Relaxed structures: HfZr2N3

In HfZr2N3, every Zr atom was replaced by Ti or Nb. Each began in the structure of HfZr2N3, and the atoms and the lattice relaxed within its symmetry.

HfZr2N3 (I4/mmm), relaxed in PBEsol (VASP):
{"group": "I4/mmm", "cell": {"a": 3.205, "c": 13.609}, "sites": [["Hf", "2a", 0, 0, 0], ["N", "2b", 0, 0, 0.5], ["N", "4e", 0, 0, 0.163], ["Zr", "4e", 0, 0, 0.3313]]}

HfZr2N3 (I4/mmm), relaxed in LDA (GPAW):
{"group": "I4/mmm", "cell": {"a": 3.179, "c": 13.494}, "sites": [["Hf", "2a", 0, 0, 0], ["N", "2b", 0, 0, 0.5], ["N", "4e", 0, 0, 0.1641], ["Zr", "4e", 0, 0, 0.3318]]}

HfTi2N3 (I4/mmm), relaxed in LDA (GPAW):
{"group": "I4/mmm", "cell": {"a": 3.04, "c": 12.892}, "sites": [["Hf", "2a", 0, 0, 0], ["N", "2b", 0, 0, 0.5], ["N", "4e", 0, 0, 0.1683], ["Ti", "4e", 0, 0, 0.3263]]}

HfNb2N3 (I4/mmm), unstable to distortion according to a learned potential, relaxed in PBEsol (VASP):
{"group": "I4/mmm", "cell": {"a": 3.12, "c": 13.355}, "sites": [["Hf", "2a", 0, 0, 0], ["N", "2b", 0, 0, 0.5], ["N", "4e", 0, 0, 0.1624], ["Nb", "4e", 0, 0, 0.3245]]}

HfNb2N3 (I4/mmm), unstable to distortion according to a learned potential, relaxed in LDA (GPAW):
{"group": "I4/mmm", "cell": {"a": 3.098, "c": 13.23}, "sites": [["Hf", "2a", 0, 0, 0], ["N", "2b", 0, 0, 0.5], ["N", "4e", 0, 0, 0.1637], ["Nb", "4e", 0, 0, 0.3256]]}

HfNb2N3 (I4/mmm), held on the lattice of HfZr2N3, relaxed in PBEsol (VASP):
{"group": "I4/mmm", "cell": {"a": 3.205, "c": 13.608}, "sites": [["Hf", "2a", 0, 0, 0], ["N", "2b", 0, 0, 0.5], ["N", "4e", 0, 0, 0.1611], ["Nb", "4e", 0, 0, 0.3222]]}

HfNb2N3 (I4/mmm), held on the lattice of HfZr2N3, relaxed in LDA (GPAW):
{"group": "I4/mmm", "cell": {"a": 3.179, "c": 13.494}, "sites": [["Hf", "2a", 0, 0, 0], ["N", "2b", 0, 0, 0.5], ["N", "4e", 0, 0, 0.1627], ["Nb", "4e", 0, 0, 0.3234]]}
